Relaxed structures: AgZn2GaSe4

In AgZn2GaSe4, every Zn atom was replaced by Mn or Cu. Each began in the structure of AgZn2GaSe4, and the atoms and the lattice relaxed within its symmetry.

AgZn2GaSe4 (I-42m), relaxed in r2SCAN (VASP):
{"group": "I-42m", "cell": {"a": 5.824, "c": 11.221}, "sites": [["Ag", "2a", 0, 0, 0], ["Ga", "2b", 0, 0, 0.5], ["Se", "8i", 0.2349, 0.2349, 0.6292], ["Zn", "4d", 0, 0.5, 0.25]]}

AgZn2GaSe4 (I-42m), relaxed in PBEsol (VASP):
{"group": "I-42m", "cell": {"a": 5.773, "c": 11.211}, "sites": [["Ag", "2a", 0, 0, 0], ["Ga", "2b", 0, 0, 0.5], ["Se", "8i", 0.2378, 0.2378, 0.6288], ["Zn", "4d", 0, 0.5, 0.25]]}

AgMn2GaSe4 (I-42m), spin-polarized, not the ground state, relaxed in PBEsol (VASP):
{"group": "I-42m", "cell": {"a": 5.882, "c": 11.232}, "sites": [["Ag", "2a", 0, 0, 0], ["Ga", "2b", 0, 0, 0.5], ["Mn", "4d", 0, 0.5, 0.25], ["Se", "8i", 0.2363, 0.2363, 0.6261]]}

AgCu2GaSe4 (I-42m), relaxed in PBEsol (VASP):
{"group": "I-42m", "cell": {"a": 5.655, "c": 10.942}, "sites": [["Ag", "2a", 0, 0, 0], ["Cu", "4d", 0, 0.5, 0.25], ["Ga", "2b", 0, 0, 0.5], ["Se", "8i", 0.2402, 0.2402, 0.6348]]}

AgMn2GaSe4 (I-42m), held on the lattice of AgZn2GaSe4, spin-polarized, relaxed in r2SCAN (VASP):
{"group": "I-42m", "cell": {"a": 5.824, "c": 11.222}, "sites": [["Ag", "2a", 0, 0, 0], ["Ga", "2b", 0, 0, 0.5], ["Mn", "4d", 0, 0.5, 0.25], ["Se", "8i", 0.2342, 0.2342, 0.6247]]}

AgMn2GaSe4 (I-42m), held on the lattice of AgZn2GaSe4, spin-polarized, relaxed in PBEsol (VASP):
{"group": "I-42m", "cell": {"a": 5.773, "c": 11.21}, "sites": [["Ag", "2a", 0, 0, 0], ["Ga", "2b", 0, 0, 0.5], ["Mn", "4d", 0, 0.5, 0.25], ["Se", "8i", 0.2371, 0.2371, 0.6262]]}
